Relaxed structures: MoRh3

Films of MoRh3 with (0001) faces were cut to different thicknesses. Each has the bulk's composition, and bare surfaces. The in-plane lattice was held at the bulk's, and all atoms relaxed.

The (0001) surface of MoRh3 (P63/mmc), 4.4 Å film, relaxed in PBE (VASP):
8
Lattice="5.4982 0 0 -2.7491 4.7616 0 0 0 15.1866" pbc="T T F"
Rh 0 1.626 6.527
Rh -1.341 3.948 6.527
Rh 1.341 3.948 6.527
Mo 2.749 1.587 6.651
Mo 0 3.174 8.536
Rh 1.408 0.813 8.66
Rh 4.09 0.813 8.66
Rh 2.749 3.135 8.66

The (0001) surface of MoRh3 (P63/mmc), 6.6 Å film, relaxed in PBE (VASP):
12
Lattice="5.4982 0 0 -2.7491 4.7616 0 0 0 17.3732" pbc="T T F"
Rh 0 1.639 6.534
Rh -1.33 3.942 6.534
Rh 1.33 3.942 6.534
Mo 2.749 1.587 6.615
Rh 1.349 0.779 8.687
Rh 4.149 0.779 8.687
Mo 0 3.174 8.687
Rh 2.749 3.204 8.687
Rh 0 1.639 10.839
Mo 2.749 1.587 10.758
Rh -1.33 3.942 10.839
Rh 1.33 3.942 10.839

The (0001) surface of MoRh3 (P63/mmc), 8.7 Å film, relaxed in PBE (VASP):
16
Lattice="5.4982 0 0 -2.7491 4.7616 0 0 0 19.5598" pbc="T T F"
Rh 0 1.635 6.524
Rh -1.333 3.944 6.524
Rh 1.333 3.944 6.524
Mo 2.749 1.587 6.631
Mo 0 3.174 8.631
Rh 1.363 0.787 8.679
Rh 4.135 0.787 8.679
Rh 2.749 3.187 8.679
Rh 0 1.574 10.881
Mo 2.749 1.587 10.929
Rh -1.386 3.974 10.881
Rh 1.386 3.974 10.881
Mo 0 3.174 12.928
Rh 1.416 0.817 13.036
Rh 4.082 0.817 13.036
Rh 2.749 3.127 13.036
